Relaxed structures: PbZrO3

A uniaxial stress strained PbZrO3 along [010]. Positive strain is tensile. The atoms and the rest of the lattice relaxed, so that the only stress is the imposed one.

PbZrO3 (Amm2), -2% uniaxial strain along [010], relaxed in r2SCAN (VASP):
{"group": "Amm2", "cell": {"a": 4.16, "b": 5.778, "c": 6.071}, "sites": [["O", "2a", 0, 0, 0.5581], ["O", "4e", 0.5, 0.2348, 0.7955], ["Pb", "2a", 0, 0, 0.9477], ["Zr", "2b", 0.5, 0, 0.5103]]}

PbZrO3 (Amm2), -2% uniaxial strain along [010], relaxed in PBE (VASP):
{"group": "Amm2", "cell": {"a": 4.189, "b": 5.808, "c": 6.126}, "sites": [["O", "2a", 0, 0, 0.557], ["O", "4e", 0.5, 0.2361, 0.796], ["Pb", "2a", 0, 0, 0.9473], ["Zr", "2b", 0.5, 0, 0.5108]]}

PbZrO3 (Amm2), -1% uniaxial strain along [010], relaxed in r2SCAN (VASP):
{"group": "Amm2", "cell": {"a": 4.149, "b": 5.837, "c": 6.046}, "sites": [["O", "2a", 0, 0, 0.5582], ["O", "4e", 0.5, 0.2345, 0.7957], ["Pb", "2a", 0, 0, 0.9485], ["Zr", "2b", 0.5, 0, 0.509]]}

PbZrO3 (Amm2), -1% uniaxial strain along [010], relaxed in PBE (VASP):
{"group": "Amm2", "cell": {"a": 4.177, "b": 5.867, "c": 6.102}, "sites": [["O", "2a", 0, 0, 0.557], ["O", "4e", 0.5, 0.2359, 0.7962], ["Pb", "2a", 0, 0, 0.9481], ["Zr", "2b", 0.5, 0, 0.5095]]}

PbZrO3 (Amm2), +1% uniaxial strain along [010], relaxed in r2SCAN (VASP):
{"group": "Amm2", "cell": {"a": 4.126, "b": 5.955, "c": 6.001}, "sites": [["O", "2a", 0, 0, 0.5585], ["O", "4e", 0.5, 0.2341, 0.7961], ["Pb", "2a", 0, 0, 0.9499], ["Zr", "2b", 0.5, 0, 0.5064]]}

PbZrO3 (Amm2), +1% uniaxial strain along [010], relaxed in PBE (VASP):
{"group": "Amm2", "cell": {"a": 4.153, "b": 5.986, "c": 6.06}, "sites": [["O", "2a", 0, 0, 0.5574], ["O", "4e", 0.5, 0.2357, 0.7967], ["Pb", "2a", 0, 0, 0.9494], ["Zr", "2b", 0.5, 0, 0.5069]]}

PbZrO3 (Amm2), +2% uniaxial strain along [010], relaxed in r2SCAN (VASP):
{"group": "Amm2", "cell": {"a": 4.115, "b": 6.013, "c": 5.982}, "sites": [["O", "2a", 0, 0, 0.5588], ["O", "4e", 0.5, 0.234, 0.7964], ["Pb", "2a", 0, 0, 0.9504], ["Zr", "2b", 0.5, 0, 0.505]]}

PbZrO3 (Amm2), +2% uniaxial strain along [010], relaxed in PBE (VASP):
{"group": "Amm2", "cell": {"a": 4.142, "b": 6.045, "c": 6.042}, "sites": [["O", "2a", 0, 0, 0.5577], ["O", "4e", 0.5, 0.2357, 0.7969], ["Pb", "2a", 0, 0, 0.9499], ["Zr", "2b", 0.5, 0, 0.5055]]}

PbZrO3 (Amm2), +2% uniaxial strain along [010], other dimensions held, relaxed in r2SCAN (VASP):
{"group": "Amm2", "cell": {"a": 4.138, "b": 6.013, "c": 6.022}, "sites": [["O", "2a", 0, 0, 0.5589], ["O", "4e", 0.5, 0.2346, 0.7973], ["Pb", "2a", 0, 0, 0.9478], ["Zr", "2b", 0.5, 0, 0.5057]]}

PbZrO3 (Amm2), +2% uniaxial strain along [010], other dimensions held, relaxed in PBE (VASP):
{"group": "Amm2", "cell": {"a": 4.165, "b": 6.045, "c": 6.08}, "sites": [["O", "2a", 0, 0, 0.5577], ["O", "4e", 0.5, 0.2361, 0.798], ["Pb", "2a", 0, 0, 0.9473], ["Zr", "2b", 0.5, 0, 0.506]]}
